Relaxed structures: KNaMg2P2

In KNaMg2P2, every K atom was replaced by Rb or Cs. Each began in the structure of KNaMg2P2, and the atoms and the lattice relaxed within its symmetry.

KNaMg2P2 (P4mm), relaxed in PBEsol (Quantum ESPRESSO):
{"group": "P4mm", "cell": {"a": 4.356, "c": 7.236}, "sites": [["K", "1a", 0, 0, 0.9992], ["Mg", "2c", 0, 0.5, 0.6311], ["Na", "1b", 0.5, 0.5, 0.2756], ["P", "1a", 0, 0, 0.4334], ["P", "1b", 0.5, 0.5, 0.8302]]}

KNaMg2P2 (P4mm), relaxed in BEEF-vdW (VASP):
{"group": "P4mm", "cell": {"a": 4.39, "c": 7.393}, "sites": [["K", "1a", 0, 0, 0.0016], ["Mg", "2c", 0, 0.5, 0.6296], ["Na", "1b", 0.5, 0.5, 0.2809], ["P", "1a", 0, 0, 0.4339], ["P", "1b", 0.5, 0.5, 0.825]]}

KNaMg2P2 (P4mm), relaxed in LDA+SOC (VASP):
{"group": "P4mm", "cell": {"a": 4.312, "c": 7.119}, "sites": [["K", "1a", 0, 0, 0.9989], ["Mg", "2c", 0, 0.5, 0.6316], ["Na", "1b", 0.5, 0.5, 0.2727], ["P", "1a", 0, 0, 0.4325], ["P", "1b", 0.5, 0.5, 0.8334]]}

KNaMg2P2 (P4mm), relaxed in r2SCAN (VASP):
{"group": "P4mm", "cell": {"a": 4.373, "c": 7.284}, "sites": [["K", "1a", 0, 0, 0.9997], ["Mg", "2c", 0, 0.5, 0.6305], ["Na", "1b", 0.5, 0.5, 0.2783], ["P", "1a", 0, 0, 0.4358], ["P", "1b", 0.5, 0.5, 0.8257]]}

KNaMg2P2 (P4mm), relaxed in LDA (SIESTA):
{"group": "P4mm", "cell": {"a": 4.327, "c": 7.117}, "sites": [["K", "1a", 0, 0, 0.9976], ["Mg", "2c", 0, 0.5, 0.6316], ["Na", "1b", 0.5, 0.5, 0.2734], ["P", "1a", 0, 0, 0.4307], ["P", "1b", 0.5, 0.5, 0.8357]]}

RbNaMg2P2 (P4mm), relaxed in BEEF-vdW (VASP):
{"group": "P4mm", "cell": {"a": 4.38, "c": 8.061}, "sites": [["Mg", "2c", 0, 0.5, 0.6219], ["Na", "1b", 0.5, 0.5, 0.327], ["P", "1a", 0, 0, 0.4337], ["P", "1b", 0.5, 0.5, 0.7946], ["Rb", "1a", 0, 0, 0.0013]]}

RbNaMg2P2 (P4mm), relaxed in LDA+SOC (VASP):
{"group": "P4mm", "cell": {"a": 4.319, "c": 7.538}, "sites": [["Mg", "2c", 0, 0.5, 0.6262], ["Na", "1b", 0.5, 0.5, 0.3033], ["P", "1a", 0, 0, 0.4333], ["P", "1b", 0.5, 0.5, 0.8121], ["Rb", "1a", 0, 0, 0.9997]]}

RbNaMg2P2 (P4mm), relaxed in LDA (SIESTA):
{"group": "P4mm", "cell": {"a": 4.337, "c": 7.516}, "sites": [["Mg", "2c", 0, 0.5, 0.6263], ["Na", "1b", 0.5, 0.5, 0.3023], ["P", "1a", 0, 0, 0.4316], ["P", "1b", 0.5, 0.5, 0.8152], ["Rb", "1a", 0, 0, 0.999]]}

CsNaMg2P2 (P4mm), relaxed in PBEsol (Quantum ESPRESSO):
{"group": "P4mm", "cell": {"a": 4.354, "c": 8.327}, "sites": [["Cs", "1a", 0, 0, 0.9976], ["Mg", "2c", 0, 0.5, 0.6198], ["Na", "1b", 0.5, 0.5, 0.3407], ["P", "1a", 0, 0, 0.4378], ["P", "1b", 0.5, 0.5, 0.785]]}

CsNaMg2P2 (P4mm), relaxed in BEEF-vdW (VASP):
{"group": "P4mm", "cell": {"a": 4.384, "c": 8.653}, "sites": [["Cs", "1a", 0, 0, 0.9996], ["Mg", "2c", 0, 0.5, 0.6175], ["Na", "1b", 0.5, 0.5, 0.3508], ["P", "1a", 0, 0, 0.4393], ["P", "1b", 0.5, 0.5, 0.7758]]}

CsNaMg2P2 (P4mm), relaxed in LDA+SOC (VASP):
{"group": "P4mm", "cell": {"a": 4.306, "c": 8.208}, "sites": [["Cs", "1a", 0, 0, 0.9993], ["Mg", "2c", 0, 0.5, 0.6195], ["Na", "1b", 0.5, 0.5, 0.3397], ["P", "1a", 0, 0, 0.4361], ["P", "1b", 0.5, 0.5, 0.7864]]}

CsNaMg2P2 (P4mm), relaxed in LDA (SIESTA):
{"group": "P4mm", "cell": {"a": 4.33, "c": 8.133}, "sites": [["Cs", "1a", 0, 0, 0.9986], ["Mg", "2c", 0, 0.5, 0.6199], ["Na", "1b", 0.5, 0.5, 0.3377], ["P", "1a", 0, 0, 0.4339], ["P", "1b", 0.5, 0.5, 0.7906]]}

RbNaMg2P2 (P4mm), held on the lattice of KNaMg2P2, relaxed in PBEsol (Quantum ESPRESSO):
{"group": "P4mm", "cell": {"a": 4.356, "c": 7.236}, "sites": [["Mg", "2c", 0, 0.5, 0.6293], ["Na", "1b", 0.5, 0.5, 0.2816], ["P", "1a", 0, 0, 0.436], ["P", "1b", 0.5, 0.5, 0.824], ["Rb", "1a", 0, 0, 0.0004]]}

RbNaMg2P2 (P4mm), held on the lattice of KNaMg2P2, relaxed in BEEF-vdW (VASP):
{"group": "P4mm", "cell": {"a": 4.391, "c": 7.39}, "sites": [["Mg", "2c", 0, 0.5, 0.628], ["Na", "1b", 0.5, 0.5, 0.2866], ["P", "1a", 0, 0, 0.4367], ["P", "1b", 0.5, 0.5, 0.8187], ["Rb", "1a", 0, 0, 0.0026]]}

RbNaMg2P2 (P4mm), held on the lattice of KNaMg2P2, relaxed in LDA+SOC (VASP):
{"group": "P4mm", "cell": {"a": 4.312, "c": 7.119}, "sites": [["Mg", "2c", 0, 0.5, 0.6297], ["Na", "1b", 0.5, 0.5, 0.2783], ["P", "1a", 0, 0, 0.4356], ["P", "1b", 0.5, 0.5, 0.8271], ["Rb", "1a", 0, 0, 0.0002]]}

RbNaMg2P2 (P4mm), held on the lattice of KNaMg2P2, relaxed in r2SCAN (VASP):
{"group": "P4mm", "cell": {"a": 4.373, "c": 7.282}, "sites": [["Mg", "2c", 0, 0.5, 0.6283], ["Na", "1b", 0.5, 0.5, 0.286], ["P", "1a", 0, 0, 0.4384], ["P", "1b", 0.5, 0.5, 0.8181], ["Rb", "1a", 0, 0, 0.0015]]}

RbNaMg2P2 (P4mm), held on the lattice of KNaMg2P2, relaxed in LDA (SIESTA):
{"group": "P4mm", "cell": {"a": 4.327, "c": 7.117}, "sites": [["Mg", "2c", 0, 0.5, 0.6297], ["Na", "1b", 0.5, 0.5, 0.2791], ["P", "1a", 0, 0, 0.4338], ["P", "1b", 0.5, 0.5, 0.8293], ["Rb", "1a", 0, 0, 0.999]]}
